Relaxed structures: Ga4SbAs3

In Ga4SbAs3, every Ga atom was replaced by Al or In. Each began in the structure of Ga4SbAs3, and the atoms and the lattice relaxed within its symmetry.

Ga4SbAs3 (P3m1), relaxed in RPBE+D3 (VASP):
{"group": "P3m1", "cell": {"a": 4.119, "c": 13.592}, "sites": [["As", "1b", "1/3", "2/3", 0.313], ["As", "1c", "2/3", "1/3", 0.07], ["As", "1c", "2/3", "1/3", 0.5558], ["Ga", "1b", "1/3", "2/3", 0.0108], ["Ga", "1b", "1/3", "2/3", 0.4965], ["Ga", "1c", "2/3", "1/3", 0.2537], ["Ga", "1c", "2/3", "1/3", 0.7381], ["Sb", "1b", "1/3", "2/3", 0.8142]]}

Ga4SbAs3 (P3m1), relaxed in LDA (CP2K):
{"group": "P3m1", "cell": {"a": 4.043, "c": 13.333}, "sites": [["As", "1b", "1/3", "2/3", 0.3128], ["As", "1c", "2/3", "1/3", 0.0699], ["As", "1c", "2/3", "1/3", 0.5557], ["Ga", "1b", "1/3", "2/3", 0.011], ["Ga", "1b", "1/3", "2/3", 0.4965], ["Ga", "1c", "2/3", "1/3", 0.2538], ["Ga", "1c", "2/3", "1/3", 0.7382], ["Sb", "1b", "1/3", "2/3", 0.8141]]}

Al4SbAs3 (P3m1), relaxed in RPBE+D3 (VASP):
{"group": "P3m1", "cell": {"a": 4.109, "c": 13.547}, "sites": [["Al", "1b", "1/3", "2/3", 0.0122], ["Al", "1b", "1/3", "2/3", 0.496], ["Al", "1c", "2/3", "1/3", 0.2539], ["Al", "1c", "2/3", "1/3", 0.7372], ["As", "1b", "1/3", "2/3", 0.3127], ["As", "1c", "2/3", "1/3", 0.0705], ["As", "1c", "2/3", "1/3", 0.5544], ["Sb", "1b", "1/3", "2/3", 0.8152]]}

Al4SbAs3 (P3m1), relaxed in LDA (CP2K):
{"group": "P3m1", "cell": {"a": 4.054, "c": 13.358}, "sites": [["Al", "1b", "1/3", "2/3", 0.012], ["Al", "1b", "1/3", "2/3", 0.4961], ["Al", "1c", "2/3", "1/3", 0.2538], ["Al", "1c", "2/3", "1/3", 0.7378], ["As", "1b", "1/3", "2/3", 0.3126], ["As", "1c", "2/3", "1/3", 0.0703], ["As", "1c", "2/3", "1/3", 0.5546], ["Sb", "1b", "1/3", "2/3", 0.8148]]}

In4SbAs3 (P3m1), relaxed in RPBE+D3 (VASP):
{"group": "P3m1", "cell": {"a": 4.431, "c": 14.566}, "sites": [["As", "1b", "1/3", "2/3", 0.3126], ["As", "1c", "2/3", "1/3", 0.0694], ["As", "1c", "2/3", "1/3", 0.5555], ["In", "1b", "1/3", "2/3", 0.0105], ["In", "1b", "1/3", "2/3", 0.4968], ["In", "1c", "2/3", "1/3", 0.2538], ["In", "1c", "2/3", "1/3", 0.7388], ["Sb", "1b", "1/3", "2/3", 0.8146]]}

In4SbAs3 (P3m1), relaxed in LDA (CP2K):
{"group": "P3m1", "cell": {"a": 4.339, "c": 14.287}, "sites": [["As", "1b", "1/3", "2/3", 0.3126], ["As", "1c", "2/3", "1/3", 0.0695], ["As", "1c", "2/3", "1/3", 0.5555], ["In", "1b", "1/3", "2/3", 0.0106], ["In", "1b", "1/3", "2/3", 0.4967], ["In", "1c", "2/3", "1/3", 0.2537], ["In", "1c", "2/3", "1/3", 0.7387], ["Sb", "1b", "1/3", "2/3", 0.8147]]}

Al4SbAs3 (P3m1), held on the lattice of Ga4SbAs3, relaxed in PBEsol (GPAW):
{"group": "P3m1", "cell": {"a": 4.089, "c": 13.483}, "sites": [["Al", "1b", "1/3", "2/3", 0.0121], ["Al", "1b", "1/3", "2/3", 0.4961], ["Al", "1c", "2/3", "1/3", 0.2538], ["Al", "1c", "2/3", "1/3", 0.7375], ["As", "1b", "1/3", "2/3", 0.3126], ["As", "1c", "2/3", "1/3", 0.0703], ["As", "1c", "2/3", "1/3", 0.5544], ["Sb", "1b", "1/3", "2/3", 0.8152]]}

Al4SbAs3 (P3m1), held on the lattice of Ga4SbAs3, relaxed in RPBE+D3 (VASP):
{"group": "P3m1", "cell": {"a": 4.119, "c": 13.592}, "sites": [["Al", "1b", "1/3", "2/3", 0.0121], ["Al", "1b", "1/3", "2/3", 0.496], ["Al", "1c", "2/3", "1/3", 0.2539], ["Al", "1c", "2/3", "1/3", 0.7372], ["As", "1b", "1/3", "2/3", 0.3127], ["As", "1c", "2/3", "1/3", 0.0706], ["As", "1c", "2/3", "1/3", 0.5545], ["Sb", "1b", "1/3", "2/3", 0.8151]]}

Al4SbAs3 (P3m1), held on the lattice of Ga4SbAs3, relaxed in LDA (CP2K):
{"group": "P3m1", "cell": {"a": 4.043, "c": 13.333}, "sites": [["Al", "1b", "1/3", "2/3", 0.012], ["Al", "1b", "1/3", "2/3", 0.4961], ["Al", "1c", "2/3", "1/3", 0.2538], ["Al", "1c", "2/3", "1/3", 0.7377], ["As", "1b", "1/3", "2/3", 0.3126], ["As", "1c", "2/3", "1/3", 0.0703], ["As", "1c", "2/3", "1/3", 0.5546], ["Sb", "1b", "1/3", "2/3", 0.8149]]}
